Relaxed structures: In2Al2AsSb3

In In2Al2AsSb3, every As atom was replaced by N or P. Each began in the structure of In2Al2AsSb3, and the atoms and the lattice relaxed within its symmetry.

In2Al2AsSb3 (R3m), relaxed in PBE (CP2K):
{"group": "R3m", "cell": {"a": 4.469, "c": 43.983}, "sites": [["Al", "3a", 0, 0, 0.0056], ["Al", "3a", 0, 0, 0.7445], ["As", "3a", 0, 0, 0.6876], ["In", "3a", 0, 0, 0.2528], ["In", "3a", 0, 0, 0.4962], ["Sb", "3a", 0, 0, 0.1879], ["Sb", "3a", 0, 0, 0.4311], ["Sb", "3a", 0, 0, 0.9444]]}

In2Al2NSb3 (R3m), unstable to distortion according to a learned potential, relaxed in PBE (CP2K):
{"group": "R3m", "cell": {"a": 4.273, "c": 42.575}, "sites": [["Al", "3a", 0, 0, 0.0147], ["Al", "3a", 0, 0, 0.7338], ["In", "3a", 0, 0, 0.2551], ["In", "3a", 0, 0, 0.4915], ["N", "3a", 0, 0, 0.69], ["Sb", "3a", 0, 0, 0.1885], ["Sb", "3a", 0, 0, 0.4252], ["Sb", "3a", 0, 0, 0.9512]]}

In2Al2PSb3 (R3m), relaxed in PBE (CP2K):
{"group": "R3m", "cell": {"a": 4.425, "c": 43.661}, "sites": [["Al", "3a", 0, 0, 0.2573], ["Al", "3a", 0, 0, 0.9928], ["In", "3a", 0, 0, 0.5046], ["In", "3a", 0, 0, 0.7468], ["P", "3a", 0, 0, 0.3121], ["Sb", "3a", 0, 0, 0.0544], ["Sb", "3a", 0, 0, 0.5701], ["Sb", "3a", 0, 0, 0.812]]}

In2Al2PSb3 (R3m), held on the lattice of In2Al2AsSb3, relaxed in LDA (VASP):
{"group": "R3m", "cell": {"a": 4.367, "c": 42.885}, "sites": [["Al", "3a", 0, 0, 0.0069], ["Al", "3a", 0, 0, 0.7431], ["In", "3a", 0, 0, 0.253], ["In", "3a", 0, 0, 0.4959], ["P", "3a", 0, 0, 0.6877], ["Sb", "3a", 0, 0, 0.1879], ["Sb", "3a", 0, 0, 0.4306], ["Sb", "3a", 0, 0, 0.9449]]}

In2Al2PSb3 (R3m), held on the lattice of In2Al2AsSb3, relaxed in r2SCAN (VASP):
{"group": "R3m", "cell": {"a": 4.414, "c": 43.426}, "sites": [["Al", "3a", 0, 0, 0.0067], ["Al", "3a", 0, 0, 0.743], ["In", "3a", 0, 0, 0.2531], ["In", "3a", 0, 0, 0.4958], ["P", "3a", 0, 0, 0.688], ["Sb", "3a", 0, 0, 0.1879], ["Sb", "3a", 0, 0, 0.4304], ["Sb", "3a", 0, 0, 0.9451]]}

In2Al2PSb3 (R3m), held on the lattice of In2Al2AsSb3, relaxed in PBE (CP2K):
{"group": "R3m", "cell": {"a": 4.47, "c": 43.977}, "sites": [["Al", "3a", 0, 0, 0.0071], ["Al", "3a", 0, 0, 0.7427], ["In", "3a", 0, 0, 0.2533], ["In", "3a", 0, 0, 0.4955], ["P", "3a", 0, 0, 0.688], ["Sb", "3a", 0, 0, 0.1879], ["Sb", "3a", 0, 0, 0.4299], ["Sb", "3a", 0, 0, 0.9454]]}
